Relaxed structures from a DFT study of F on Sb's site in InSb (F-43m)

They can include metastable forms and reference structures, such as a clean host or a free molecule. Learned potentials proposed many of the starting structures, and made any amorphous part.

A periodic cell (FIn64Sb63), relaxed in r2SCAN+rVV10:
128
Lattice="-13.0415 0 13.0415 0 13.0415 13.0415 -13.0415 13.0415 0" pbc="T T T"
In -9.876 12.815 3.159
In -6.505 3.247 3.258
In -6.504 9.747 3.269
In -16.232 13.117 3.304
Sb -14.41 14.825 4.628
Sb -4.869 4.881 4.881
Sb -8.143 8.12 4.897
Sb -11.484 11.344 4.923
In -13.087 13.117 6.448
In -16.194 16.273 6.411
In -9.785 3.246 6.537
In -6.505 6.492 6.537
In -9.772 9.749 6.537
In -16.302 9.784 6.52
In -19.537 13.061 6.548
Sb -4.892 8.156 8.15
Sb -8.158 11.429 8.133
Sb -14.677 11.463 8.107
Sb -11.413 14.674 8.117
Sb -14.665 17.921 8.128
Sb -8.161 4.88 8.174
Sb -11.421 8.13 8.175
Sb -17.933 14.742 8.151
In -13.042 9.835 9.746
In -9.777 19.522 9.748
In -13.01 3.277 9.837
In -16.296 6.534 9.786
In -9.768 6.514 9.824
In -3.281 6.491 9.763
In -0.013 9.747 9.761
In -19.563 9.784 9.778
In -6.508 9.814 9.768
In -16.33 13.062 9.754
In -9.788 13.061 9.768
In -13.04 16.288 9.764
In -22.777 13.118 9.853
In -19.674 16.272 9.892
Sb -14.704 8.236 11.377
Sb -8.148 8.195 11.409
Sb -11.41 11.433 11.405
Sb -4.874 11.429 11.418
Sb -17.975 11.46 11.403
Sb -14.687 14.673 11.395
Sb -8.142 14.678 11.399
Sb -17.956 17.921 11.421
Sb -11.411 17.913 11.397
Sb -14.682 21.16 11.401
Sb -11.408 4.9 11.487
Sb -21.459 14.829 11.676
In -6.565 6.512 13.029
In -13.091 6.591 12.991
In -16.337 9.832 13.04
In -19.635 13.117 12.992
In -13.052 13.056 13.031
In -6.512 13.06 13.046
In -16.319 16.287 13.043
In -9.779 16.294 13.037
In -13.05 19.529 13.033
In -6.489 19.522 13.036
In -9.756 22.725 13.013
In -16.319 22.79 13.03
In -16.246 3.274 13.073
In -9.796 9.801 13.055
In -12.941 25.857 13.136
In -23.354 16.272 13.573
Sb -21.155 11.34 14.597
Sb -14.601 4.905 14.672
Sb -17.908 8.129 14.66
Sb -11.411 8.155 14.672
Sb -14.679 11.432 14.671
Sb -8.146 11.432 14.67
F -24.435 13.375 14.653
Sb -17.965 14.672 14.668
Sb -11.412 14.67 14.67
Sb -4.86 14.672 14.671
Sb -21.269 17.942 14.67
Sb -14.684 17.913 14.671
Sb -8.138 17.913 14.669
Sb -11.411 21.148 14.669
Sb -17.956 21.171 14.681
Sb -14.706 24.385 14.743
In -25.566 16.282 15.785
In -16.261 6.515 16.316
In -13.03 9.801 16.287
In -6.486 9.834 16.302
In -16.315 13.06 16.294
In -9.772 13.056 16.311
In -19.617 16.318 16.269
In -13.046 16.294 16.304
In -16.333 19.523 16.305
In -9.775 19.529 16.307
In -13.066 22.725 16.325
In -22.772 19.635 16.353
Sb -21.335 14.646 17.787
Sb -14.675 8.195 17.934
Sb -17.949 11.428 17.923
Sb -11.413 11.431 17.936
Sb -14.682 14.677 17.94
Sb -8.136 14.674 17.946
Sb -24.454 17.947 17.861
Sb -17.97 17.9 17.938
Sb -11.412 17.913 17.943
Sb -17.889 24.504 17.937
Sb -14.704 21.127 17.964
Sb -21.157 21.278 17.966
In -13.058 6.513 19.52
In -19.633 13.073 19.49
In -22.854 16.316 19.505
In -16.317 9.813 19.574
In -9.783 9.832 19.596
In -13.037 13.06 19.572
In -16.317 16.296 19.578
In -13.045 19.523 19.593
In -19.567 19.574 19.556
Sb -14.666 11.428 21.207
Sb -17.933 14.635 21.191
Sb -11.412 14.672 21.224
Sb -21.185 17.9 21.152
Sb -14.678 17.901 21.23
Sb -24.445 21.17 21.167
Sb -17.931 21.193 21.191
Sb -21.189 24.502 21.234
In -19.546 16.296 22.806
In -16.233 13.073 22.892
Sb -17.892 17.9 24.445
Sb -21.158 21.127 24.418
Sb -24.381 24.381 24.413
Sb -14.529 14.646 24.595

A periodic cell (FIn64Sb63, charge +1, atomic moments summing to 0.4 μB), relaxed in r2SCAN+rVV10:
128
Lattice="-13.0415 0 13.0415 0 13.0415 13.0415 -13.0415 13.0415 0" pbc="T T T"
In -12.901 12.914 0.132
In -9.918 12.92 3.122
In -3.272 6.537 3.273
In -6.542 9.783 3.26
In -16.305 13.045 3.284
Sb -4.894 4.892 4.888
Sb -8.164 8.141 4.881
Sb -11.486 11.384 4.878
Sb -14.633 14.692 4.853
In -3.253 3.276 6.513
In -6.523 6.528 6.521
In -0.013 6.538 6.533
In -9.786 9.788 6.498
In -3.269 9.79 6.529
In -19.556 13.04 6.528
In -13.067 13.047 6.528
In -6.574 13.043 6.468
In -9.785 16.26 6.505
Sb -8.155 4.893 8.149
Sb -11.424 8.155 8.135
Sb -14.689 11.405 8.144
Sb -8.159 11.408 8.136
Sb -11.418 14.655 8.149
Sb -4.892 8.152 8.152
Sb -17.935 14.682 8.154
Sb -14.669 17.933 8.154
In -6.537 3.274 9.797
In -9.771 6.541 9.769
In -3.262 6.527 9.783
In -13.046 9.787 9.772
In -6.514 9.792 9.774
In -22.8 13.044 9.779
In -16.31 13.042 9.778
In -9.784 13.028 9.78
In -3.207 13.042 9.835
In -13.046 16.289 9.778
In -6.511 16.266 9.776
In -9.778 19.512 9.758
In -13.04 22.821 9.801
Sb -11.443 4.913 11.4
Sb -14.69 8.163 11.394
Sb -8.148 8.163 11.408
Sb -17.942 11.405 11.398
Sb -11.415 11.406 11.409
Sb -4.876 11.407 11.419
Sb -8.147 14.65 11.41
Sb -14.677 14.663 11.408
Sb -17.931 17.933 11.416
Sb -11.408 17.906 11.407
Sb -14.662 21.18 11.424
Sb -21.239 14.691 11.458
In -6.511 6.54 13.03
In -13.055 6.559 13.029
In -16.314 9.785 13.04
In -9.783 9.785 13.042
In -19.56 13.046 13.021
In -13.045 13.035 13.04
In -6.518 13.027 13.046
In -16.308 16.289 13.039
In -9.778 16.277 13.041
In -13.045 19.524 13.04
In -6.495 19.511 13.043
In -9.751 22.714 13.016
In -16.282 22.826 13.045
In -9.809 3.34 13.069
In -3.24 16.257 13.05
Sb -14.683 4.912 14.642
Sb -21.204 11.379 14.603
Sb -17.947 8.151 14.662
Sb -11.413 8.156 14.672
Sb -14.675 11.405 14.668
Sb -8.149 11.405 14.676
F -24.449 13.646 14.66
Sb -17.937 14.656 14.667
Sb -11.412 14.657 14.673
Sb -4.888 14.654 14.68
Sb -14.678 17.906 14.676
Sb -8.146 17.905 14.671
Sb -21.182 17.955 14.703
Sb -11.41 21.146 14.673
Sb -17.918 21.194 14.685
Sb -14.659 24.422 14.742
In -13.024 3.345 16.289
In -9.77 6.56 16.315
In -13.043 9.784 16.303
In -16.305 13.029 16.3
In -9.779 13.035 16.305
In -19.583 16.263 16.299
In -13.046 16.278 16.307
In -6.517 16.287 16.309
In -16.328 19.515 16.305
In -9.779 19.524 16.307
In -13.068 22.719 16.328
In -19.552 22.828 16.307
Sb -21.316 14.623 17.81
Sb -14.676 8.16 17.936
Sb -17.946 11.407 17.925
Sb -11.408 11.404 17.935
Sb -14.675 14.649 17.938
Sb -8.147 14.66 17.938
Sb -17.953 17.882 17.937
Sb -11.415 17.905 17.939
Sb -24.42 17.954 17.948
Sb -17.922 24.446 17.949
Sb -14.701 21.119 17.962
Sb -21.174 21.205 17.951
In -13.039 13.027 19.566
In -16.311 16.267 19.572
In -9.777 16.287 19.569
In -19.566 19.533 19.56
In -13.043 19.515 19.588
In -22.82 22.827 19.574
In -16.307 22.794 19.569
Sb -14.664 11.405 21.207
Sb -17.931 14.624 21.193
Sb -11.406 14.653 21.198
Sb -21.185 17.881 21.172
Sb -14.675 17.882 21.214
Sb -24.44 21.19 21.208
Sb -17.93 21.155 21.194
Sb -21.176 24.444 21.203
In -13.037 16.261 22.843
In -16.298 19.531 22.828
In -19.555 22.794 22.818
Sb -21.159 21.115 24.423
Sb -17.908 17.879 24.452
Sb -24.379 24.414 24.462
Sb -14.548 14.621 24.576

A periodic cell (FIn27Sb26, charge +2), relaxed in r2SCAN+rVV10:
54
Lattice="9.7811 0 -9.7811 0 9.7811 -9.7811 9.7811 9.7811 0" pbc="T T T"
In 16.333 16.346 -19.532
F 11.529 10.871 -18.413
Sb 14.665 14.658 -17.899
Sb 18.03 18.003 -17.92
Sb 11.349 8.144 -14.689
Sb 14.661 11.425 -14.67
Sb 17.918 14.672 -14.671
Sb 14.722 17.924 -14.72
Sb 8.081 11.402 -14.599
Sb 11.478 14.746 -14.577
In 6.525 6.525 -13.048
In 13.038 6.554 -13.008
In 9.801 9.808 -13.015
In 16.334 9.772 -12.993
In 13.041 13.007 -12.992
Sb 11.346 4.879 -11.413
Sb 8.164 8.149 -11.436
Sb 14.677 8.161 -11.382
Sb 4.882 11.311 -11.429
Sb 11.409 11.41 -11.374
Sb 14.712 14.649 -11.425
Sb 8.143 14.682 -11.373
Sb 11.498 17.917 -11.422
Sb 18.02 11.411 -11.335
In 9.786 6.56 -9.767
In 6.591 9.784 -9.781
In 13.046 9.779 -9.767
In 9.773 13.038 -9.77
In 16.29 12.988 -9.777
In 13.028 16.199 -9.805
In 0.224 9.811 -9.737
Sb 4.877 8.127 -8.266
Sb 8.051 4.969 -8.199
Sb 11.405 8.17 -8.145
Sb 8.159 11.415 -8.134
Sb 14.651 11.418 -8.141
Sb 11.409 14.64 -8.138
In 16.317 9.804 -6.565
In 3.264 3.259 -6.496
In 6.453 6.581 -6.474
In 13.037 6.552 -6.538
In 3.35 9.649 -6.491
In 9.783 9.785 -6.514
In 6.531 13.028 -6.514
In 9.765 16.257 -6.54
In 9.425 3.667 -6.155
Sb 4.853 4.912 -4.865
Sb 8.149 8.17 -4.886
Sb 11.406 11.414 -4.894
In 13.049 9.743 -3.353
In 9.759 13.021 -3.287
In 6.461 3.313 -3.195
In 9.743 6.57 -3.203
In 3.356 3.308 -0.133

A periodic cell (FIn27Sb26), relaxed in r2SCAN+rVV10:
54
Lattice="9.7811 0 -9.7811 0 9.7811 -9.7811 9.7811 9.7811 0" pbc="T T T"
In 12.535 12.718 -19.221
Sb 14.531 14.598 -18.119
Sb 17.902 17.91 -17.969
F 11.566 11.198 -17.034
In 10.072 12.875 -16.5
In 16.266 13.156 -16.419
In 13.043 9.807 -16.192
Sb 8.243 11.442 -14.805
Sb 11.466 14.666 -14.779
Sb 11.381 8.145 -14.673
Sb 14.7 11.516 -14.707
Sb 17.914 14.708 -14.727
Sb 14.674 17.985 -14.729
In 9.859 3.396 -13.086
In 6.534 6.59 -13.094
In 9.761 9.817 -13.07
In 13.061 13.107 -13.05
Sb 14.688 8.189 -11.477
Sb 11.427 11.437 -11.464
Sb 17.923 11.535 -11.51
Sb 8.159 14.659 -11.494
Sb 11.452 17.925 -11.523
Sb 11.526 4.892 -11.38
Sb 8.123 8.215 -11.431
Sb 4.754 11.565 -11.351
Sb 14.697 14.742 -11.432
In 9.79 6.537 -9.887
In 6.452 9.876 -9.866
In 6.534 3.331 -9.783
In 3.251 6.55 -9.791
In 13.032 9.786 -9.83
In 9.77 13.035 -9.832
Sb 8.272 4.861 -8.173
Sb 4.85 8.237 -8.191
Sb 11.403 8.16 -8.205
Sb 8.12 11.441 -8.193
Sb 14.671 11.43 -8.222
Sb 11.404 14.667 -8.207
In 6.528 0.051 -6.569
In 6.538 6.534 -6.611
In 13.109 6.544 -6.614
In 9.786 9.816 -6.591
In 13.036 13.038 -6.573
In 9.802 16.304 -6.569
Sb 4.909 4.896 -4.979
Sb 8.149 8.177 -4.964
Sb 11.392 11.44 -4.935
In 9.771 6.498 -3.376
In 3.313 0.095 -3.303
In 6.511 3.247 -3.334
In 3.302 6.519 -3.313
In 6.531 9.821 -3.332
In 9.558 9.609 -0.3
In 6.482 6.478 -0.089

A periodic cell (FIn27Sb26, charge +2), relaxed in HSE06:
54
Lattice="9.7811 0 -9.7811 0 9.7811 -9.7811 9.7811 9.7811 0" pbc="T T T"
F 11.431 10.379 -17.959
Sb 14.743 14.772 -17.85
Sb 17.967 17.925 -17.824
Sb 14.56 11.339 -14.789
Sb 11.304 8.145 -14.709
Sb 8.121 11.431 -14.641
Sb 17.896 14.6 -14.635
Sb 11.496 14.762 -14.6
Sb 14.706 17.966 -14.64
In 13.046 6.612 -13.089
In 13.055 12.975 -13.06
In 9.784 9.818 -13.023
In 16.307 9.8 -13.048
In 16.308 16.289 -13.037
Sb 11.329 4.987 -11.489
Sb 14.719 14.589 -11.451
Sb 8.125 8.188 -11.439
Sb 14.668 8.19 -11.411
Sb 4.891 11.419 -11.416
Sb 11.404 11.429 -11.405
Sb 8.154 14.715 -11.4
Sb 11.521 17.902 -11.387
Sb 18.053 11.335 -11.303
In 9.776 6.619 -9.784
In 16.347 6.613 -9.787
In 6.541 9.814 -9.777
In 13.042 9.811 -9.785
In 16.327 12.964 -9.791
In 9.765 13.057 -9.794
In 13.079 16.165 -9.813
In 0.154 9.623 -9.645
Sb 4.87 8.124 -8.259
Sb 8.084 4.97 -8.232
Sb 11.412 8.2 -8.155
Sb 8.154 11.429 -8.156
Sb 11.415 14.634 -8.152
Sb 14.666 11.421 -8.145
In 3.127 9.626 -6.673
In 6.506 0.036 -6.519
In 3.278 3.272 -6.504
In 6.485 6.593 -6.511
In 13.046 6.628 -6.513
In 9.784 9.812 -6.527
In 6.5 12.983 -6.51
In 9.756 16.175 -6.494
In 9.461 3.692 -6.191
Sb 4.88 4.934 -4.896
Sb 8.161 8.184 -4.902
Sb 11.419 11.422 -4.898
In 3.256 0.025 -3.28
In 6.503 3.33 -3.241
In 9.771 6.596 -3.221
In 9.774 12.977 -3.245
In 3.573 3.701 -0.313

A periodic cell (FIn27Sb26, charge +1, net moment 1 μB), relaxed in HSE06:
54
Lattice="9.7811 0 -9.7811 0 9.7811 -9.7811 9.7811 9.7811 0" pbc="T T T"
F 11.42 10.442 -17.959
Sb 14.7 14.741 -17.894
Sb 17.955 17.933 -17.851
In 16.274 13.021 -16.306
Sb 14.572 11.373 -14.774
Sb 11.329 8.155 -14.695
Sb 8.168 11.464 -14.688
Sb 17.905 14.615 -14.644
Sb 11.455 14.745 -14.638
Sb 14.7 17.966 -14.646
In 13.057 6.59 -13.068
In 13.041 13.021 -13.068
In 9.762 9.822 -13.039
In 16.306 9.823 -13.044
In 16.305 16.291 -13.041
Sb 11.376 4.961 -11.44
Sb 8.124 8.187 -11.437
Sb 14.671 8.198 -11.412
Sb 11.406 11.428 -11.417
Sb 4.865 11.461 -11.387
Sb 14.708 14.611 -11.438
Sb 8.158 14.708 -11.401
Sb 11.497 17.921 -11.395
Sb 18.038 11.373 -11.313
In 6.556 3.232 -9.772
In 13.074 3.422 -9.811
In 9.768 6.596 -9.797
In 16.327 6.588 -9.795
In 6.522 9.821 -9.799
In 13.036 9.814 -9.777
In 9.774 13.05 -9.788
In 13.074 16.211 -9.806
In 0.144 9.676 -9.652
Sb 8.126 4.957 -8.189
Sb 4.873 8.149 -8.233
Sb 11.413 8.183 -8.155
Sb 8.146 11.427 -8.156
Sb 11.414 14.652 -8.151
Sb 14.678 11.423 -8.146
In 3.12 9.69 -6.668
In 6.523 0.039 -6.5
In 3.27 3.265 -6.512
In 9.739 3.436 -6.467
In 6.499 6.584 -6.505
In 13.057 6.597 -6.507
In 9.792 9.813 -6.53
In 9.76 16.215 -6.495
Sb 4.879 4.928 -4.901
Sb 8.156 8.196 -4.896
Sb 11.418 11.424 -4.885
In 3.281 0.036 -3.26
In 6.514 3.329 -3.256
In 0.01 3.24 -3.233
In 9.764 6.583 -3.237

A periodic cell (FIn27Sb26), relaxed in HSE06:
54
Lattice="9.7811 0 -9.7811 0 9.7811 -9.7811 9.7811 9.7811 0" pbc="T T T"
F 11.428 10.224 -17.958
Sb 14.615 14.723 -17.935
Sb 17.91 17.89 -17.856
In 6.591 9.876 -16.254
In 16.24 13.068 -16.328
Sb 8.334 11.596 -14.853
Sb 14.563 11.379 -14.786
Sb 11.338 8.112 -14.653
Sb 11.421 14.731 -14.723
Sb 17.895 14.618 -14.635
Sb 14.723 18.049 -14.622
In 9.743 9.88 -13.109
In 13.022 13.064 -13.105
In 9.812 3.294 -12.975
In 6.525 6.543 -13.041
In 13.072 6.548 -13.018
In 3.31 9.876 -12.972
In 16.308 9.855 -13.04
Sb 8.1 8.277 -11.466
Sb 14.713 14.616 -11.451
Sb 11.411 4.955 -11.351
Sb 14.675 8.219 -11.412
Sb 11.415 11.438 -11.438
Sb 8.148 14.686 -11.414
Sb 11.484 17.885 -11.442
Sb 18.05 11.384 -11.298
Sb 4.703 11.596 -11.221
In 6.587 3.283 -9.755
In 16.281 6.544 -9.81
In 9.731 6.65 -9.837
In 13.032 9.835 -9.764
In 6.456 9.881 -9.825
In 9.774 13.038 -9.79
In 13.069 16.214 -9.815
In 0.103 9.586 -9.685
In 12.593 3.272 -9.334
Sb 8.206 4.956 -8.162
Sb 4.915 8.107 -8.233
Sb 8.126 11.438 -8.15
Sb 11.412 14.648 -8.152
Sb 11.415 8.192 -8.149
Sb 14.703 11.438 -8.148
In 10.204 3.296 -6.943
In 3.163 9.594 -6.629
In 3.268 3.255 -6.512
In 6.54 6.544 -6.493
In 13.101 6.634 -6.47
In 9.8 9.836 -6.532
In 9.756 16.215 -6.492
Sb 4.889 4.907 -4.891
Sb 8.15 8.216 -4.894
Sb 11.413 11.439 -4.858
In 6.515 3.267 -3.258
In 9.749 6.541 -3.287

A periodic cell (FIn27Sb26, charge -1, net moment 1 μB), relaxed in HSE06:
54
Lattice="9.7811 0 -9.7811 0 9.7811 -9.7811 9.7811 9.7811 0" pbc="T T T"
In 10.285 9.893 -19.068
F 11.431 12.719 -17.916
Sb 14.733 14.691 -17.86
Sb 18.005 17.923 -17.918
In 12.461 9.951 -16.878
In 13.077 16.331 -16.269
In 16.341 19.531 -16.314
In 19.505 16.212 -16.243
Sb 14.462 11.139 -14.89
Sb 11.401 8.154 -14.767
Sb 8.235 11.438 -14.765
Sb 17.895 14.516 -14.654
Sb 11.49 14.691 -14.611
Sb 14.719 17.937 -14.631
In 9.782 9.735 -13.095
In 16.285 9.825 -13.058
In 13.099 12.878 -13.13
In 6.519 13.003 -13.046
In 16.299 16.195 -13.048
In 9.787 16.32 -12.997
In 13.036 19.519 -13
Sb 11.326 4.899 -11.481
Sb 8.098 8.15 -11.466
Sb 14.694 14.517 -11.451
Sb 14.671 8.117 -11.43
Sb 11.399 11.365 -11.433
Sb 8.151 14.639 -11.412
Sb 4.802 11.436 -11.33
Sb 11.43 17.913 -11.338
Sb 18.101 11.151 -11.24
In 9.738 6.543 -9.827
In 6.475 9.74 -9.779
In 13.033 9.736 -9.795
In 16.366 12.884 -9.843
In 9.794 13.01 -9.777
In 13.108 16.21 -9.834
In 6.567 16.325 -9.78
In 12.96 3.463 -9.702
Sb 8.084 4.899 -8.236
Sb 11.403 8.105 -8.159
Sb 4.799 8.162 -8.16
Sb 8.141 11.367 -8.166
Sb 14.668 11.363 -8.155
Sb 11.408 14.657 -8.155
In 9.868 3.464 -6.605
In 6.464 6.539 -6.536
In 9.771 9.736 -6.524
In 6.438 12.879 -6.473
In 13.02 13.002 -6.536
Sb 4.879 4.851 -4.904
Sb 8.136 8.117 -4.887
Sb 11.41 11.358 -4.885
In 3.244 6.536 -3.32
In 9.716 12.882 -3.195

A periodic cell (FIn27Sb26, charge -2), relaxed in HSE06:
54
Lattice="9.7811 0 -9.7811 0 9.7811 -9.7811 9.7811 9.7811 0" pbc="T T T"
In 10.301 10.067 -19.066
Sb 18.023 17.955 -17.983
F 11.435 12.827 -17.915
Sb 14.733 14.662 -17.865
In 12.446 10.131 -16.875
In 13.072 16.297 -16.273
In 16.348 19.496 -16.339
In 19.5 16.269 -16.249
Sb 14.466 11.086 -14.878
Sb 11.454 8.18 -14.782
Sb 8.229 11.402 -14.757
Sb 17.907 14.524 -14.671
Sb 11.484 14.66 -14.612
Sb 14.712 17.919 -14.639
In 9.801 9.7 -13.095
In 16.284 9.863 -13.06
In 13.119 12.861 -13.134
In 6.522 12.981 -13.044
In 16.297 16.178 -13.049
In 9.805 16.315 -13.003
In 13.016 19.491 -12.999
Sb 11.332 4.865 -11.479
Sb 8.102 8.129 -11.455
Sb 14.681 8.107 -11.443
Sb 11.397 11.363 -11.433
Sb 14.677 14.524 -11.436
Sb 8.146 14.639 -11.419
Sb 4.81 11.403 -11.335
Sb 11.377 17.942 -11.326
Sb 18.093 11.1 -11.25
In 16.374 12.867 -9.87
In 9.743 6.508 -9.819
In 6.469 9.708 -9.754
In 13.042 9.724 -9.805
In 9.794 13.019 -9.772
In 6.56 16.321 -9.765
In 13.109 16.271 -9.834
In 12.972 3.432 -9.711
Sb 8.088 4.864 -8.227
Sb 11.405 8.095 -8.159
Sb 8.137 11.366 -8.161
Sb 14.672 11.359 -8.159
Sb 11.408 14.682 -8.157
Sb 4.779 8.196 -8.096
In 9.862 3.427 -6.592
In 6.47 6.533 -6.551
In 9.764 9.725 -6.517
In 13.021 13.013 -6.542
In 6.425 12.861 -6.446
Sb 4.888 4.848 -4.896
Sb 8.127 8.108 -4.877
Sb 11.41 11.359 -4.887
In 3.226 6.527 -3.316
In 9.69 12.866 -3.191

A periodic cell (FIn27Sb26, charge -4), relaxed in HSE06:
54
Lattice="9.7811 0 -9.7811 0 9.7811 -9.7811 9.7811 9.7811 0" pbc="T T T"
In 16.263 16.302 -19.455
In 10.247 10.219 -18.908
Sb 14.613 14.611 -17.854
Sb 17.952 17.944 -17.944
In 10.4 12.606 -16.937
In 12.389 10.163 -16.718
In 6.556 9.719 -16.245
In 16.171 12.892 -16.197
In 12.911 16.215 -16.203
In 19.457 16.299 -16.204
Sb 8.376 11.444 -14.899
Sb 14.415 11.205 -14.763
Sb 11.419 8.136 -14.67
Sb 11.17 14.574 -14.734
Sb 14.634 17.87 -14.656
Sb 17.866 14.548 -14.619
In 9.723 9.719 -13.079
In 12.974 13.05 -13.15
In 12.957 6.511 -12.987
In 16.26 9.955 -12.995
In 16.239 16.212 -12.989
In 9.867 16.393 -12.967
In 13.018 19.503 -12.983
In 19.447 12.896 -12.922
Sb 5.114 11.399 -11.64
Sb 11.328 4.829 -11.36
Sb 8.129 8.086 -11.386
Sb 14.66 8.142 -11.39
Sb 11.361 11.396 -11.428
Sb 14.605 14.575 -11.367
Sb 8.14 14.726 -11.398
Sb 18.018 11.216 -11.159
Sb 11.324 18.093 -11.237
In 3.269 6.584 -9.79
In 6.476 9.73 -9.767
In 13.026 9.796 -9.765
In 9.768 13.06 -9.767
In 6.612 3.277 -9.73
In 9.684 6.444 -9.658
F 2.781 11.344 -9.359
Sb 11.383 8.139 -8.124
Sb 4.731 8.314 -8.079
Sb 8.117 11.399 -8.135
Sb 14.686 11.401 -8.105
Sb 11.381 14.717 -8.114
Sb 8.186 4.817 -7.934
In 6.449 6.622 -6.59
In 3.25 3.277 -6.499
In 9.726 9.749 -6.463
Sb 4.89 4.937 -4.873
Sb 11.395 11.398 -4.852
Sb 8.075 8.166 -4.803
In 6.75 3.279 -3.472
In 3.561 3.358 -0.307

A periodic cell (FIn27Sb26, charge -3, net moment 1 μB), relaxed in HSE06:
54
Lattice="9.7811 0 -9.7811 0 9.7811 -9.7811 9.7811 9.7811 0" pbc="T T T"
In 16.406 16.423 -19.54
In 10.248 10.144 -18.977
F 11.741 12.904 -18.299
Sb 14.806 14.751 -17.892
Sb 18 18.027 -17.889
In 12.416 10.161 -16.76
In 10.171 12.484 -16.682
In 12.985 16.197 -16.273
In 6.495 9.716 -16.209
In 16.2 12.892 -16.247
In 19.473 16.266 -16.234
Sb 11.347 8.241 -14.755
Sb 14.464 11.159 -14.838
Sb 11.29 14.486 -14.805
Sb 8.141 11.437 -14.679
Sb 17.877 14.543 -14.641
Sb 14.605 17.849 -14.623
In 13.019 6.651 -13.159
In 13.034 12.961 -13.166
In 9.855 16.267 -13.078
In 9.667 9.715 -13.031
In 16.307 9.929 -13.049
In 19.493 12.902 -12.961
In 6.481 13.021 -13.012
In 16.244 16.186 -13.005
In 12.953 19.469 -12.984
Sb 11.361 4.979 -11.572
Sb 8.075 8.07 -11.363
Sb 14.692 8.171 -11.438
Sb 4.826 11.372 -11.37
Sb 11.371 11.372 -11.445
Sb 14.631 14.521 -11.395
Sb 8.147 14.683 -11.42
Sb 11.293 17.961 -11.295
Sb 18.084 11.179 -11.218
In 13.21 3.626 -9.97
In 6.622 3.189 -9.789
In 3.293 6.534 -9.822
In 13.037 9.776 -9.79
In 9.78 13.032 -9.782
In 9.738 6.426 -9.749
In 6.446 9.699 -9.706
Sb 11.41 8.095 -8.166
Sb 8.137 11.372 -8.152
Sb 8.277 4.706 -8.056
Sb 14.687 11.377 -8.128
Sb 11.387 14.694 -8.143
Sb 4.76 8.193 -8.042
In 6.555 6.49 -6.589
In 9.762 9.71 -6.514
In 13.026 13.033 -6.532
Sb 4.886 4.901 -4.903
Sb 8.121 8.12 -4.861
Sb 11.399 11.373 -4.889

A periodic cell (FIn27Sb26, charge +2), relaxed in DD-RSH-CAM:
54
Lattice="9.7811 0 -9.7811 0 9.7811 -9.7811 9.7811 9.7811 0" pbc="T T T"
F 11.431 10.394 -17.959
Sb 14.743 14.77 -17.847
Sb 17.974 17.93 -17.822
Sb 14.554 11.332 -14.794
Sb 11.303 8.149 -14.716
Sb 8.127 11.43 -14.646
Sb 17.894 14.596 -14.633
Sb 11.5 14.759 -14.6
Sb 14.707 17.966 -14.639
In 13.043 6.615 -13.09
In 13.057 12.971 -13.061
In 6.528 6.508 -13.036
In 9.786 9.819 -13.023
In 16.307 9.807 -13.049
Sb 11.326 4.984 -11.49
Sb 14.722 14.584 -11.453
Sb 8.125 8.189 -11.439
Sb 14.67 8.191 -11.413
Sb 4.883 11.417 -11.41
Sb 11.405 11.43 -11.403
Sb 8.153 14.717 -11.402
Sb 11.522 17.906 -11.381
Sb 18.059 11.328 -11.297
In 9.776 6.619 -9.784
In 16.348 6.615 -9.784
In 6.542 9.815 -9.775
In 13.043 9.81 -9.786
In 16.329 12.959 -9.794
In 9.763 13.058 -9.795
In 13.081 16.16 -9.814
In 0.165 9.637 -9.635
Sb 4.864 8.127 -8.261
Sb 8.084 4.967 -8.236
Sb 11.412 8.201 -8.156
Sb 8.155 11.43 -8.155
Sb 11.415 14.633 -8.152
Sb 14.664 11.422 -8.146
In 3.118 9.64 -6.684
In 6.505 0.037 -6.52
In 3.28 3.273 -6.503
In 6.485 6.595 -6.513
In 13.046 6.629 -6.513
In 9.784 9.812 -6.527
In 6.497 12.979 -6.507
In 9.755 16.171 -6.492
In 9.48 3.679 -6.209
Sb 4.881 4.935 -4.894
Sb 8.159 8.186 -4.9
Sb 11.418 11.423 -4.899
In 3.254 0.025 -3.28
In 6.502 3.325 -3.24
In 9.774 6.598 -3.22
In 9.772 12.973 -3.243
In 3.553 3.688 -0.295

A periodic cell (FIn27Sb26, charge +1, net moment 1 μB), relaxed in DD-RSH-CAM:
54
Lattice="9.7811 0 -9.7811 0 9.7811 -9.7811 9.7811 9.7811 0" pbc="T T T"
F 11.415 10.452 -17.955
Sb 14.696 14.737 -17.897
Sb 17.961 17.938 -17.852
In 16.271 13.019 -16.306
Sb 14.568 11.368 -14.778
Sb 11.331 8.161 -14.701
Sb 8.175 11.471 -14.695
Sb 17.904 14.612 -14.643
Sb 11.451 14.74 -14.642
Sb 14.7 17.967 -14.646
In 13.054 6.592 -13.069
In 13.041 13.019 -13.071
In 9.762 9.823 -13.042
In 16.306 9.83 -13.044
In 16.305 16.29 -13.041
Sb 11.38 4.956 -11.437
Sb 8.124 8.188 -11.438
Sb 14.673 8.2 -11.413
Sb 11.406 11.428 -11.418
Sb 4.858 11.467 -11.379
Sb 14.71 14.606 -11.44
Sb 8.158 14.708 -11.401
Sb 11.497 17.926 -11.39
Sb 18.042 11.368 -11.309
In 6.559 3.23 -9.771
In 13.051 3.404 -9.788
In 9.768 6.593 -9.797
In 16.328 6.59 -9.793
In 6.521 9.823 -9.799
In 13.036 9.813 -9.777
In 9.773 13.049 -9.788
In 13.075 16.209 -9.807
In 0.152 9.691 -9.644
Sb 8.131 4.952 -8.185
Sb 4.867 8.154 -8.231
Sb 11.413 8.181 -8.155
Sb 8.146 11.427 -8.155
Sb 11.414 14.652 -8.151
Sb 14.678 11.423 -8.146
In 3.11 9.707 -6.677
In 6.526 0.041 -6.5
In 3.27 3.265 -6.512
In 9.767 3.412 -6.494
In 6.498 6.585 -6.507
In 13.057 6.595 -6.507
In 9.793 9.813 -6.531
In 9.759 16.214 -6.494
Sb 4.879 4.928 -4.901
Sb 8.155 8.198 -4.895
Sb 11.418 11.424 -4.885
In 3.282 0.037 -3.259
In 6.513 3.325 -3.255
In 0.009 3.239 -3.23
In 9.765 6.585 -3.236
